Ta3V7P6 (P-62m)

The starting structure is that of Ta3V7Si6 (P-62m), with Si replaced by P.

VASP relaxed the atoms and the lattice in PBE, with PBE PAW potentials (P, V_pv, Ta_pv), a 520 eV cutoff, Gaussian smearing of 0.1 eV and 4×4×6 k-points along the computed cell's own vectors. The spins are collinear and spin–orbit coupling is left out, so no moment has an orbital part. An atom's moment is the part within a sphere round it, so the atoms' moments needn't add up to the cell's.

Computing times, on virtual CPUs of a shared server
Method | k-points | Work | Runs | Total CPU time
PBE (VASP) | 4×4×6 | 1 cell of 16 atoms, relaxed | 5 | 78 min
A total includes any relaxation, mostly from another method's geometry, and further runs for band edges, spin states, other properties or references, whose cells and meshes can differ.

The PBE formation energy is against the pure elements, each relaxed by the same method, and has no fitted corrections. In a test on known compounds, such values lay typically 0.05 eV per atom from measured enthalpies, and over 0.18 in one case of ten. It doesn't show whether the crystal is stable against other compounds.

The crystal is hexagonal (P-62m). Its 16-atom cell in extended XYZ format, in Å:
16
Lattice="7.1201 0 0 -3.5601 6.1662 0 0 0 4.8702" pbc="T T T"
P 2.726 0 2.435
P -1.363 2.36 2.435
P 2.197 3.806 2.435
P 4.266 0 0
P -2.133 3.695 0
P 1.427 2.472 0
V 0 4.111 3.641
V 3.56 2.055 3.641
V 3.56 2.055 1.229
V 0 4.111 1.229
V 5.213 0 2.435
V -2.607 4.515 2.435
V 0.953 1.651 2.435
Ta 1.712 0 0
Ta -0.856 1.483 0
Ta 2.704 4.684 0

Spin moments in μB, in the same order of atoms:
PBE: 0.00 0.00 0.00 0.00 0.00 0.00 0.00 0.00 0.00 0.00 0.00 0.00 0.00 0.00 0.00 0.00

Property | Method and value
Net spin moment of the 16-atom cell | PBE gives 0.00 μB
Formation energy | PBE gives −0.776 eV/atom
Volume | PBE gives 13.36 Å³ per atom

In PBE the state given has no atom with a moment of 0.1 μB or more, and no gap or one of under 0.1 eV. Its spins started with sizes of 2.5 μB on V. The crystal was first relaxed from a start with parallel spins, and two other patterns of signs were then tried at that geometry. Both ended with much the same moments as the first. An order that wasn't tried may lie lower. The relaxation kept the symmetry of the atoms and their starting spins. Any distortions of under 0.02 Å were then averaged out.